Crystal record: Cu3Zr2Zn (P-3m1)

Cu3Zr2Zn was built from CuZr (Pm-3m) by replacing 33.3% of the Zr by Zn in an ordered pattern.

Method
Structure relaxed by PBEsol in the program VASP. Relaxed separately: the machine-learned potential SevenNet-0.

Computing times, on virtual CPUs of a shared server
Method | k-points | One run
PBEsol (VASP) | 9×9×6 | 2.7 min on 1 CPU
r2SCAN (VASP) | 9×9×6 | 2.9 min on 4 CPUs
SevenNet-0 | n/a | under 1 s on 1 CPU
One run is the wall time to compute the 6-atom cell from scratch, at fixed geometry with those k-points, plus any analysis of its bands, orbitals and charges, which differs between methods.

The density of states is a broadened average over interpolated bands, and can be 20% or more from the value at the Fermi level itself.

Structure
{"space_group": "P-3m1 (No. 164)", "abc_angstrom": [4.417, 4.417, 5.478], "angles": [90, 90, 120], "sites": [["Cu", "2d", 0.3333, 0.6667, 0.2001], ["Cu", "1b", 0, 0, 0.5], ["Zn", "1a", 0, 0, 0], ["Zr", "2d", 0.6667, 0.3333, 0.2928]]}

Stability
At 0 K, SevenNet-0 finds it unstable against strain. Its PBEsol energy of mixing from CuZr and CuZn in the Pm-3m structure is −54 meV/atom.

Properties
Property | Method and value
Formation energy (eV/atom) | PBEsol gives −0.159, SevenNet-0 gives −0.140
Volume per atom (Å³) | PBEsol gives 15.43, SevenNet-0 gives 15.96
Density of states within 0.4 eV of E_F (states/eV per atom) | PBEsol gives 0.64

It has no band gap in PBEsol.